Relaxed structures: Sb2S2Se

In Sb2S2Se, every S atom was replaced by O or Te. Each began in the structure of Sb2S2Se, and the atoms and the lattice relaxed within its symmetry.

Sb2S2Se (Immm), unstable to distortion according to a learned potential, relaxed in PBEsol+D3(BJ) (GPAW):
{"group": "Immm", "cell": {"a": 3.905, "b": 5.379, "c": 11.825}, "sites": [["S", "4j", 0, 0.5, 0.1736], ["Sb", "4i", 0, 0, 0.1681], ["Se", "2b", 0, 0.5, 0.5]]}

Sb2O2Se (Immm), unstable to distortion according to a learned potential, relaxed in PBEsol (VASP):
{"group": "Immm", "cell": {"a": 3.797, "b": 4.18, "c": 12.943}, "sites": [["O", "4j", 0, 0.5, 0.2294], ["Sb", "4i", 0, 0, 0.1641], ["Se", "2b", 0, 0.5, 0.5]]}

Sb2O2Se (Immm), unstable to distortion according to a learned potential, relaxed in PBEsol+D3(BJ) (GPAW):
{"group": "Immm", "cell": {"a": 3.774, "b": 4.113, "c": 12.882}, "sites": [["O", "4j", 0, 0.5, 0.2294], ["Sb", "4i", 0, 0, 0.1628], ["Se", "2b", 0, 0.5, 0.5]]}

Sb2Te2Se (Immm), relaxed in PBEsol (VASP):
{"group": "Immm", "cell": {"a": 4.092, "b": 6.104, "c": 12.164}, "sites": [["Sb", "4i", 0, 0, 0.165], ["Se", "2b", 0, 0.5, 0.5], ["Te", "4j", 0, 0.5, 0.1542]]}

Sb2Te2Se (Immm), relaxed in PBEsol+D3(BJ) (GPAW):
{"group": "Immm", "cell": {"a": 4.014, "b": 6.0, "c": 11.904}, "sites": [["Sb", "4i", 0, 0, 0.1674], ["Se", "2b", 0, 0.5, 0.5], ["Te", "4j", 0, 0.5, 0.1483]]}
